Relaxed structures: Pb4SnSe4Te

Biaxial strain was applied to Pb4SnSe4Te in the (0001) plane. Positive strain is tensile. The atoms and the rest of the lattice relaxed, so that the only stress is the imposed one.

Pb4SnSe4Te (R3m), relaxed in LDA (SIESTA):
{"group": "R3m", "cell": {"a": 4.33, "c": 52.998}, "sites": [["Pb", "3a", 0, 0, 0.1998], ["Pb", "3a", 0, 0, 0.5988], ["Pb", "3a", 0, 0, 0.8007], ["Pb", "3a", 0, 0, 0.9978], ["Se", "3a", 0, 0, 0.1007], ["Se", "3a", 0, 0, 0.2982], ["Se", "3a", 0, 0, 0.5], ["Se", "3a", 0, 0, 0.8991], ["Sn", "3a", 0, 0, 0.4034], ["Te", "3a", 0, 0, 0.7015]]}

Pb4SnSe4Te (R3m), -0.75% biaxial strain in the (0001) plane, relaxed in rev-vdW-DF2 (VASP):
{"group": "R3m", "cell": {"a": 4.358, "c": 54.188}, "sites": [["Pb", "3a", 0, 0, 0.0023], ["Pb", "3a", 0, 0, 0.1993], ["Pb", "3a", 0, 0, 0.4013], ["Pb", "3a", 0, 0, 0.8003], ["Se", "3a", 0, 0, 0.1009], ["Se", "3a", 0, 0, 0.5], ["Se", "3a", 0, 0, 0.7018], ["Se", "3a", 0, 0, 0.8992], ["Sn", "3a", 0, 0, 0.5965], ["Te", "3a", 0, 0, 0.2984]]}

Pb4SnSe4Te (R3m), -0.75% biaxial strain in the (0001) plane, relaxed in LDA (SIESTA):
{"group": "R3m", "cell": {"a": 4.298, "c": 53.43}, "sites": [["Pb", "3a", 0, 0, 0.1997], ["Pb", "3a", 0, 0, 0.5988], ["Pb", "3a", 0, 0, 0.8007], ["Pb", "3a", 0, 0, 0.9978], ["Se", "3a", 0, 0, 0.1007], ["Se", "3a", 0, 0, 0.2983], ["Se", "3a", 0, 0, 0.5], ["Se", "3a", 0, 0, 0.8992], ["Sn", "3a", 0, 0, 0.4034], ["Te", "3a", 0, 0, 0.7016]]}

Pb4SnSe4Te (R3m), -1.5% biaxial strain in the (0001) plane, relaxed in rev-vdW-DF2 (VASP):
{"group": "R3m", "cell": {"a": 4.325, "c": 54.617}, "sites": [["Pb", "3a", 0, 0, 0.1997], ["Pb", "3a", 0, 0, 0.5988], ["Pb", "3a", 0, 0, 0.8007], ["Pb", "3a", 0, 0, 0.9977], ["Se", "3a", 0, 0, 0.1007], ["Se", "3a", 0, 0, 0.2982], ["Se", "3a", 0, 0, 0.4999], ["Se", "3a", 0, 0, 0.8991], ["Sn", "3a", 0, 0, 0.4035], ["Te", "3a", 0, 0, 0.7016]]}

Pb4SnSe4Te (R3m), -1.5% biaxial strain in the (0001) plane, relaxed in LDA (SIESTA):
{"group": "R3m", "cell": {"a": 4.266, "c": 53.868}, "sites": [["Pb", "3a", 0, 0, 0.0022], ["Pb", "3a", 0, 0, 0.1993], ["Pb", "3a", 0, 0, 0.4012], ["Pb", "3a", 0, 0, 0.8003], ["Se", "3a", 0, 0, 0.1009], ["Se", "3a", 0, 0, 0.5], ["Se", "3a", 0, 0, 0.7017], ["Se", "3a", 0, 0, 0.8993], ["Sn", "3a", 0, 0, 0.5967], ["Te", "3a", 0, 0, 0.2984]]}

Pb4SnSe4Te (R3m), -2.25% biaxial strain in the (0001) plane, relaxed in rev-vdW-DF2 (VASP):
{"group": "R3m", "cell": {"a": 4.292, "c": 55.046}, "sites": [["Pb", "3a", 0, 0, 0.0022], ["Pb", "3a", 0, 0, 0.1993], ["Pb", "3a", 0, 0, 0.4012], ["Pb", "3a", 0, 0, 0.8003], ["Se", "3a", 0, 0, 0.1009], ["Se", "3a", 0, 0, 0.5001], ["Se", "3a", 0, 0, 0.7018], ["Se", "3a", 0, 0, 0.8993], ["Sn", "3a", 0, 0, 0.5965], ["Te", "3a", 0, 0, 0.2985]]}

Pb4SnSe4Te (R3m), -2.25% biaxial strain in the (0001) plane, relaxed in LDA (SIESTA):
{"group": "R3m", "cell": {"a": 4.233, "c": 54.307}, "sites": [["Pb", "3a", 0, 0, 0.1997], ["Pb", "3a", 0, 0, 0.5988], ["Pb", "3a", 0, 0, 0.8007], ["Pb", "3a", 0, 0, 0.9979], ["Se", "3a", 0, 0, 0.1006], ["Se", "3a", 0, 0, 0.2983], ["Se", "3a", 0, 0, 0.4999], ["Se", "3a", 0, 0, 0.8991], ["Sn", "3a", 0, 0, 0.4033], ["Te", "3a", 0, 0, 0.7016]]}

Pb4SnSe4Te (R3m), -2.25% biaxial strain in the (0001) plane, other dimensions held, relaxed in rev-vdW-DF2 (VASP):
{"group": "R3m", "cell": {"a": 4.292, "c": 53.758}, "sites": [["Pb", "3a", 0, 0, 0.0023], ["Pb", "3a", 0, 0, 0.1993], ["Pb", "3a", 0, 0, 0.4013], ["Pb", "3a", 0, 0, 0.8003], ["Se", "3a", 0, 0, 0.1009], ["Se", "3a", 0, 0, 0.5001], ["Se", "3a", 0, 0, 0.7018], ["Se", "3a", 0, 0, 0.8992], ["Sn", "3a", 0, 0, 0.5964], ["Te", "3a", 0, 0, 0.2984]]}

Pb4SnSe4Te (R3m), -2.25% biaxial strain in the (0001) plane, other dimensions held, relaxed in LDA (SIESTA):
{"group": "R3m", "cell": {"a": 4.233, "c": 52.993}, "sites": [["Pb", "3a", 0, 0, 0.1997], ["Pb", "3a", 0, 0, 0.5988], ["Pb", "3a", 0, 0, 0.8007], ["Pb", "3a", 0, 0, 0.9978], ["Se", "3a", 0, 0, 0.1007], ["Se", "3a", 0, 0, 0.2983], ["Se", "3a", 0, 0, 0.5], ["Se", "3a", 0, 0, 0.8991], ["Sn", "3a", 0, 0, 0.4034], ["Te", "3a", 0, 0, 0.7016]]}
